Relaxed structures: Sb2Te3

One point defect at a time was put into a sheet of Sb2Te3: Te vacancy (3-fold site); Te vacancy (6-fold site). The perfect cell has 35 atoms. Its lattice was held, and the atoms relaxed.

A neutral Te vacancy (3-fold site) in a sheet of Sb2Te3, 35-atom cell, relaxed in PBE (VASP):
34
Lattice="2.1545 11.1951 0 -10.7725 -3.7317 0 0 0 20.3511" pbc="T T F"
Te -6.52 -1.26 6.503
Te -8.666 2.461 6.5
Te -4.262 2.46 6.5
Te -2.112 6.179 6.503
Te -6.463 6.274 6.5
Te 0.014 10.008 6.503
Sb -8.701 -2.437 8.191
Sb -6.478 1.246 8.157
Sb -2.068 1.29 8.191
Sb -0.003 4.878 8.191
Sb -8.609 4.987 8.157
Sb -4.304 4.962 8.157
Sb -2.154 8.707 8.161
Te -4.26 0.02 10.13
Te -0.007 7.412 10.13
Te -4.35 7.496 10.13
Te -8.608 -0.006 10.194
Te -6.463 3.732 10.177
Te -2.154 3.743 10.194
Te 2.144 11.19 10.194
Sb -6.443 -1.213 12.155
Sb -8.612 2.476 12.179
Sb -4.302 2.499 12.179
Sb 0 2.488 12.207
Sb -6.477 6.22 12.179
Sb -2.192 6.222 12.155
Sb 0.017 9.918 12.155
Te -8.609 -2.497 13.871
Te -2.167 1.241 13.871
Te -6.424 1.267 13.879
Te -8.618 4.93 13.879
Te -4.348 4.998 13.879
Te 0.003 4.988 13.871
Te -2.154 8.707 13.853

A neutral Te vacancy (6-fold site) in a sheet of Sb2Te3, 35-atom cell, spin-polarized, relaxed in PBE (VASP):
34
Lattice="2.1545 11.1951 0 -10.7725 -3.7317 0 0 0 20.3511" pbc="T T F"
Te -0.006 2.547 6.35
Te -6.409 6.195 6.35
Te -0.048 9.916 6.35
Te -2.154 6.22 6.518
Te -6.573 -1.232 6.587
Te -4.265 2.387 6.587
Te -8.553 2.577 6.587
Sb -8.807 -2.598 8.02
Sb -1.965 1.136 8.02
Sb -8.619 5.194 8.02
Sb -4.239 4.909 8.24
Sb 0.022 5.07 8.24
Sb -2.247 8.679 8.24
Sb -6.464 1.244 8.374
Te -2.132 3.673 10.13
Te -4.371 7.473 10.13
Te 0.04 7.512 10.13
Te -8.658 -0.049 10.221
Te -4.247 -0.01 10.221
Te -6.486 3.791 10.221
Sb -2.154 6.22 11.978
Sb -6.371 -1.216 12.111
Sb -8.64 2.394 12.111
Sb -4.379 2.554 12.111
Sb 0.001 2.269 12.331
Sb -6.653 6.328 12.331
Sb 0.189 10.061 12.331
Te -6.464 1.244 13.833
Te -0.065 4.887 13.764
Te -4.353 5.077 13.764
Te -2.045 8.695 13.764
Te -8.57 -2.453 14.001
Te -2.209 1.268 14.001
Te -8.612 4.916 14.001
